Relaxed structures: Cd3ZnSe2Te2

One point defect at a time was put into Cd3ZnSe2Te2: Cd-on-Se antisite (next to 1 Cd and 3 Zn); Cd-on-Se antisite (next to 3 Cd and 1 Zn); Te-on-Se antisite (next to 3 Cd and 1 Zn). The perfect cell has 32 atoms. Its lattice was held, and the atoms relaxed.

Cd3ZnSe2Te2 (P3m1), relaxed in r2SCAN:
{"group": "P3m1", "cell": {"a": 4.398, "c": 14.515}, "sites": [["Cd", "1a", 0, 0, 0.2715], ["Cd", "1a", 0, 0, 0.7258], ["Cd", "1c", "2/3", "1/3", 0.9981], ["Se", "1a", 0, 0, 0.5433], ["Se", "1c", "2/3", "1/3", 0.3298], ["Te", "1a", 0, 0, 0.0767], ["Te", "1c", "2/3", "1/3", 0.8045], ["Zn", "1c", "2/3", "1/3", 0.4986]]}

A neutral Cd-on-Se antisite (next to 1 Cd and 3 Zn) in Cd3ZnSe2Te2 (P3m1), 32-atom cell, relaxed in r2SCAN:
{"group": "P3m1", "cell": {"a": 8.796, "c": 14.515}, "sites": [["Cd", "1a", 0, 0, 0.2614], ["Cd", "1a", 0, 0, 0.4612], ["Cd", "1a", 0, 0, 0.7294], ["Cd", "1b", "1/3", "2/3", 0.0015], ["Cd", "3d", 0.0039, 0.5019, 0.2765], ["Cd", "3d", 0.334, 0.167, 0.0018], ["Cd", "3d", 0.5009, 0.0019, 0.7288], ["Se", "1b", "1/3", "2/3", 0.6732], ["Se", "3d", 0.0013, 0.5007, 0.4573], ["Se", "3d", 0.3337, 0.1668, 0.669], ["Te", "1a", 0, 0, 0.9245], ["Te", "1b", "1/3", "2/3", 0.1951], ["Te", "3d", 0.0002, 0.5001, 0.9242], ["Te", "3d", 0.3395, 0.1697, 0.1962], ["Zn", "1b", "1/3", "2/3", 0.5052], ["Zn", "3d", 0.3535, 0.1768, 0.4979]]}

A neutral Cd-on-Se antisite (next to 1 Cd and 3 Zn) in Cd3ZnSe2Te2 (P3m1), 32-atom cell, relaxed in PBE:
{"group": "P3m1", "cell": {"a": 8.894, "c": 14.639}, "sites": [["Cd", "1a", 0, 0, 0.2503], ["Cd", "1a", 0, 0, 0.4561], ["Cd", "1a", 0, 0, 0.73], ["Cd", "1b", "1/3", "2/3", 0.0013], ["Cd", "3d", 0.0056, 0.5028, 0.2771], ["Cd", "3d", 0.3345, 0.1672, 0.0012], ["Cd", "3d", 0.5008, 0.0016, 0.7296], ["Se", "1b", "1/3", "2/3", 0.6743], ["Se", "3d", 0.0016, 0.5008, 0.4577], ["Se", "3d", 0.334, 0.167, 0.6705], ["Te", "1a", 0, 0, 0.9257], ["Te", "1b", "1/3", "2/3", 0.1953], ["Te", "3d", 0.0005, 0.5003, 0.9252], ["Te", "3d", 0.3433, 0.1717, 0.196], ["Zn", "1b", "1/3", "2/3", 0.5057], ["Zn", "3d", 0.3536, 0.1768, 0.4988]]}

A neutral Cd-on-Se antisite (next to 3 Cd and 1 Zn) in Cd3ZnSe2Te2 (P3m1), 32-atom cell, relaxed in r2SCAN:
{"group": "P3m1", "cell": {"a": 8.796, "c": 14.515}, "sites": [["Cd", "1a", 0, 0, 0.0002], ["Cd", "1a", 0, 0, 0.6694], ["Cd", "1c", "2/3", "1/3", 0.2749], ["Cd", "1c", "2/3", "1/3", 0.7317], ["Cd", "3d", 0.0003, 0.5001, 0.0037], ["Cd", "3d", 0.1667, 0.3335, 0.2737], ["Cd", "3d", 0.1714, 0.3428, 0.7289], ["Se", "1c", "2/3", "1/3", 0.4569], ["Se", "3d", 0.1661, 0.3322, 0.4572], ["Se", "3d", 0.501, 0.0021, 0.6712], ["Te", "1a", 0, 0, 0.1952], ["Te", "1c", "2/3", "1/3", 0.926], ["Te", "3d", 0.1678, 0.3357, 0.9245], ["Te", "3d", 0.5003, 0.0007, 0.1973], ["Zn", "1a", 0, 0, 0.4734], ["Zn", "3d", 0.5029, 0.0058, 0.5033]]}

A neutral Cd-on-Se antisite (next to 3 Cd and 1 Zn) in Cd3ZnSe2Te2 (P3m1), 32-atom cell, relaxed in PBE:
{"group": "P3m1", "cell": {"a": 8.894, "c": 14.639}, "sites": [["Cd", "1a", 0, 0, 0.6699], ["Cd", "1a", 0, 0, 0.9996], ["Cd", "1c", "2/3", "1/3", 0.2733], ["Cd", "1c", "2/3", "1/3", 0.7325], ["Cd", "3d", 0.1665, 0.333, 0.2728], ["Cd", "3d", 0.1723, 0.3446, 0.73], ["Cd", "3d", 0.5001, 0.0002, 0.0039], ["Se", "1c", "2/3", "1/3", 0.4557], ["Se", "3d", 0.1659, 0.3318, 0.4565], ["Se", "3d", 0.5013, 0.0025, 0.6716], ["Te", "1a", 0, 0, 0.1949], ["Te", "1c", "2/3", "1/3", 0.927], ["Te", "3d", 0.1681, 0.3362, 0.9258], ["Te", "3d", 0.5002, 0.0003, 0.1976], ["Zn", "1a", 0, 0, 0.4701], ["Zn", "3d", 0.5036, 0.0073, 0.5031]]}

A neutral Te-on-Se antisite (next to 3 Cd and 1 Zn) in Cd3ZnSe2Te2 (P3m1), 32-atom cell, relaxed in r2SCAN:
{"group": "P3m1", "cell": {"a": 8.796, "c": 14.515}, "sites": [["Cd", "1a", 0, 0, 0.0001], ["Cd", "1c", "2/3", "1/3", 0.2772], ["Cd", "1c", "2/3", "1/3", 0.7269], ["Cd", "3d", 0.1669, 0.3338, 0.2717], ["Cd", "3d", 0.1738, 0.3476, 0.7333], ["Cd", "3d", 0.5018, 0.0036, 0.0038], ["Se", "1c", "2/3", "1/3", 0.4587], ["Se", "3d", 0, 0.5, 0.6691], ["Se", "3d", 0.1676, 0.3353, 0.4536], ["Te", "1a", 0, 0, 0.1939], ["Te", "1a", 0, 0, 0.6721], ["Te", "1c", "2/3", "1/3", 0.9216], ["Te", "3d", 0.1683, 0.3366, 0.9267], ["Te", "3d", 0.5013, 0.0027, 0.1961], ["Zn", "1a", 0, 0, 0.4929], ["Zn", "3d", 0.0023, 0.5011, 0.5]]}

A neutral Te-on-Se antisite (next to 3 Cd and 1 Zn) in Cd3ZnSe2Te2 (P3m1), 32-atom cell, relaxed in PBE:
{"group": "P3m1", "cell": {"a": 8.894, "c": 14.639}, "sites": [["Cd", "1a", 0, 0, 0], ["Cd", "1c", "2/3", "1/3", 0.2761], ["Cd", "1c", "2/3", "1/3", 0.7282], ["Cd", "3d", 0.1669, 0.3339, 0.2709], ["Cd", "3d", 0.1735, 0.347, 0.7334], ["Cd", "3d", 0.5014, 0.0029, 0.0034], ["Se", "1c", "2/3", "1/3", 0.4579], ["Se", "3d", 0.1676, 0.3352, 0.4531], ["Se", "3d", 0.5001, 0.0001, 0.6699], ["Te", "1a", 0, 0, 0.1941], ["Te", "1a", 0, 0, 0.6724], ["Te", "1c", "2/3", "1/3", 0.923], ["Te", "3d", 0.1682, 0.3363, 0.9272], ["Te", "3d", 0.5012, 0.0025, 0.1961], ["Zn", "1a", 0, 0, 0.4928], ["Zn", "3d", 0.0021, 0.501, 0.5001]]}
